Relaxed structures: CaSi

Films of CaSi with (001) faces were cut to different thicknesses. Each has the bulk's composition, and bare surfaces. The in-plane lattice was held at the bulk's, and all atoms relaxed.

The (001) surface of CaSi (Cmcm), 5.8 Å film, relaxed in PBE (VASP):
6
Lattice="5.8369 -0.0037 0 -1.7673 4.188 0 0 0 16.8954" pbc="T T F"
Ca 2.725 3.617 6.361
Si -0.279 2.349 6.486
Ca 1.417 0.598 8.448
Si 4.324 1.825 8.448
Si -0.279 2.349 10.41
Ca 2.725 3.617 10.534

The (001) surface of CaSi (Cmcm), 7.8 Å film, relaxed in PBE (VASP):
8
Lattice="5.8369 -0.0037 0 -1.7673 4.188 0 0 0 18.8431" pbc="T T F"
Ca 2.757 3.63 6.297
Si -0.235 2.368 6.421
Ca 1.431 0.604 8.397
Si 4.367 1.843 8.382
Ca 2.639 3.581 10.446
Si -0.298 2.341 10.461
Si 4.305 1.817 12.422
Ca 1.313 0.554 12.546

The (001) surface of CaSi (Cmcm), 9.7 Å film, relaxed in PBE (VASP):
10
Lattice="5.8369 -0.0037 0 -1.7673 4.188 0 0 0 20.7908" pbc="T T F"
Ca 2.732 3.62 6.271
Si -0.285 2.347 6.411
Ca 1.397 0.59 8.347
Si 4.326 1.826 8.385
Si -0.253 2.36 10.395
Ca 2.682 3.599 10.395
Ca 1.397 0.59 12.444
Si 4.326 1.826 12.406
Si -0.285 2.347 14.379
Ca 2.732 3.62 14.52

The (001) surface of CaSi (Cmcm), 11.7 Å film, relaxed in PBE (VASP):
12
Lattice="5.8369 -0.0037 0 -1.7673 4.188 0 0 0 22.7385" pbc="T T F"
Ca 2.769 3.635 6.258
Si -0.261 2.357 6.407
Ca 1.417 0.598 8.318
Si 4.353 1.837 8.383
Si -0.217 2.375 10.38
Ca 2.702 3.607 10.364
Ca 1.367 0.577 12.375
Si 4.287 1.809 12.358
Si -0.283 2.347 14.356
Ca 2.652 3.586 14.421
Si 4.331 1.828 16.332
Ca 1.301 0.549 16.481
